Relaxed structures: CoBi

One point defect at a time was put into CoBi: Co vacancy; Bi vacancy. The perfect cell has 32 atoms. Its lattice was held, and the atoms relaxed.

A neutral Co vacancy in CoBi (P63/mmc), 32-atom cell, relaxed in r2SCAN (VASP):
{"group": "P-3m1", "cell": {"a": 8.018, "c": 10.605}, "sites": [["Bi", "2d", "1/3", "2/3", 0.3728], ["Bi", "2d", "1/3", "2/3", 0.8745], ["Bi", "6i", 0.1659, 0.3318, 0.1263], ["Bi", "6i", 0.1667, 0.3334, 0.6243], ["Co", "1b", 0, 0, 0.5], ["Co", "2c", 0, 0, 0.2503], ["Co", "3e", 0, 0.5, 0], ["Co", "3f", 0, 0.5, 0.5], ["Co", "6i", 0.0014, 0.5007, 0.2506]]}

A neutral Co vacancy in CoBi (P63/mmc), 32-atom cell, relaxed in PBEsol (VASP):
{"group": "P-3m1", "cell": {"a": 7.971, "c": 10.492}, "sites": [["Bi", "2d", "1/3", "2/3", 0.3728], ["Bi", "2d", "1/3", "2/3", 0.8749], ["Bi", "6i", 0.1653, 0.3306, 0.1257], ["Bi", "6i", 0.1667, 0.3334, 0.6244], ["Co", "1b", 0, 0, 0.5], ["Co", "2c", 0, 0, 0.251], ["Co", "3e", 0, 0.5, 0], ["Co", "3f", 0, 0.5, 0.5], ["Co", "6i", 0.0011, 0.5005, 0.2504]]}

A neutral Bi vacancy in CoBi (P63/mmc), 32-atom cell, relaxed in r2SCAN (VASP):
{"group": "P-6m2", "cell": {"a": 8.018, "c": 10.605}, "sites": [["Bi", "1b", 0, 0, 0.5], ["Bi", "2h", "1/3", "2/3", 0.251], ["Bi", "3j", 0.5007, 0.0013, 0], ["Bi", "3k", 0.5023, 0.0047, 0.5], ["Bi", "6n", 0.3252, 0.1626, 0.2424], ["Co", "2i", "2/3", "1/3", 0.1262], ["Co", "2i", "2/3", "1/3", 0.3696], ["Co", "6n", 0.166, 0.3319, 0.3763], ["Co", "6n", 0.1711, 0.3423, 0.124]]}

A neutral Bi vacancy in CoBi (P63/mmc), 32-atom cell, relaxed in PBEsol (VASP):
{"group": "P-6m2", "cell": {"a": 7.971, "c": 10.492}, "sites": [["Bi", "1b", 0, 0, 0.5], ["Bi", "2h", "1/3", "2/3", 0.2503], ["Bi", "3j", 0.5011, 0.0023, 0], ["Bi", "3k", 0.5024, 0.0047, 0.5], ["Bi", "6n", 0.3248, 0.1624, 0.2427], ["Co", "2i", "2/3", "1/3", 0.1268], ["Co", "2i", "2/3", "1/3", 0.3694], ["Co", "6n", 0.1662, 0.3323, 0.3761], ["Co", "6n", 0.1702, 0.3404, 0.1224]]}
